Crystal record: Ir3Co4Ni (P4mm)

Ir3Co4Ni was modelled from Ir3Co4Pt (P4mm; itself made from Ir by substitution) by replacing Pt by Ni.

How was it computed?
Structure relaxed by PBEsol in the program VASP. Relaxed separately: the machine-learned potential MACE-MPA-0.

Computing times, on virtual CPUs of a shared Intel Xeon server
Method | k-points | One run
PBEsol (VASP) | 14×14×3 | not given
r2SCAN (VASP) | 14×14×3 | not given
MACE-MPA-0 | n/a | under 1 s on 1 CPU
PBEsol+DMFT (w2dynamics) | 16×16×4 | 16 min on 16 CPUs
One run is the wall time to compute the 8-atom cell from scratch, at fixed geometry with those k-points, plus any analysis of its bands, orbitals and charges, which differs between methods. DMFT's k-points and times are for primitive cells, which can have fewer atoms, and one run covers its bands and all the iterations of its loop.

In a related crystal, the magnetocrystalline anisotropy (positive for an easy axis) still moved with levels on about a quarter more k-points along each axis than its usual fine mesh. The anisotropy is the energy with the spins across an axis, as a mean over such directions, less that with them along it. Here that axis is the crystal's main axis of symmetry. It is the spin-orbit part alone, with no dipolar or shape energy, for a perfectly ordered crystal at 0 K, from the magnetic force theorem on a finer k-mesh than the one listed (in the first method, 25×25×5). In tests on 17 metals, PBEsol gave the measured sign for 16, but came within a factor of two for only 10. The spins were started parallel, and another order may lie lower. A review of the runs doubts the magnetocrystalline anisotropy (positive for an easy axis) from PBEsol (VASP), as the k-mesh, or the interpolation on it, may be too coarse.

Where are the atoms?
The crystal is tetragonal (P4mm). Its primitive cell in extended XYZ format, in Å:
8
Lattice="2.6068 0 0 0 2.6068 0 0 0 13.9112" pbc="T T T"
Co 1.303 1.303 1.888
Co 0 0 3.47
Co 1.303 1.303 5.071
Co 1.303 1.303 12.215
Ir 0 0 0.091
Ir 0 0 6.84
Ir 0 0 10.464
Ni 1.303 1.303 8.649

What is known of its stability?
At 0 K, MACE-MPA-0 finds no imaginary vibration at the zone centre. In PBEsol it is unstable against its elements.

What does the calculation predict?
Formation energy (eV/atom): PBEsol gives 0.055, MACE-MPA-0 gives 0.063
Spin moment per atom (μB): PBEsol gives 0.68
Volume per atom (Å³): PBEsol gives 11.82, MACE-MPA-0 gives 12.45
Magnetocrystalline anisotropy (positive for an easy axis), in meV/atom: PBEsol gives −0.242

It has no band gap in PBEsol, and the states at the Fermi level are mainly Co d and Ir d. r2SCAN in the program VASP disagrees on the spin moment per atom, giving 1.38 μB. Dynamical mean-field theory (PBEsol+DMFT in w2dynamics; U = 7.3 eV and J = 0.88 eV on Co d; U = 8.5 eV and J = 0.93 eV on Ni d) describes the paramagnet at 600 K. Such results depend on U and J. The paramagnet is a Fermi liquid. It has a mass enhancement of 1.9 and unscreened d moments of up to 1.0 μB.